Relaxed structures: CsPrS2

Films of CsPrS2 with (11-20) faces were cut to different thicknesses. Each has the bulk's composition, and bare surfaces. The in-plane lattice was held at the bulk's, and all atoms relaxed.

The (11-20) surface of CsPrS2 (R-3m), 4.2 Å film, spin-polarized, relaxed in PBEsol (our DFT code):
8
Lattice="8.2806 0 0 -2.1106 6.9266 0 0 0 15.0903" pbc="T T F"
Cs -1.055 3.463 6.201
S 1.991 1.561 6.555
S 4.179 5.366 6.555
Pr 4.14 0 7.069
Pr 3.085 3.463 8.021
S 5.235 1.902 8.535
S 0.935 5.024 8.535
Cs 0 0 8.889

The (11-20) surface of CsPrS2 (R-3m), 4.2 Å film, spin-polarized, relaxed in r2SCAN (VASP):
8
Lattice="8.3939 -0.0193 0 -2.1556 7.0743 0 0 0 15.0903" pbc="T T F"
Cs -1.078 3.537 6.165
S 2.044 1.569 6.52
S 4.194 5.486 6.52
Pr 4.197 -0.01 7.083
Pr 3.119 3.527 8.007
S 5.272 1.949 8.571
S 0.966 5.106 8.571
Cs 0 0 8.925

The (11-20) surface of CsPrS2 (R-3m), 8.4 Å film, spin-polarized, relaxed in PBEsol (our DFT code):
16
Lattice="8.2806 0 0 -2.1106 6.9266 0 0 0 19.271" pbc="T T F"
Cs -1.055 3.463 6.244
S 2.113 1.731 6.551
S 4.057 5.196 6.551
Pr 4.14 0 6.835
Pr 3.085 3.463 8.43
Cs 0 0 8.526
S 5.236 1.628 8.616
S 0.934 5.299 8.616
S 1.989 1.835 10.655
Cs -1.055 3.463 10.745
S 4.181 5.091 10.655
Pr 4.14 0 10.841
Pr 3.085 3.463 12.436
S 5.112 1.732 12.72
S 1.058 5.194 12.72
Cs 0 0 13.026
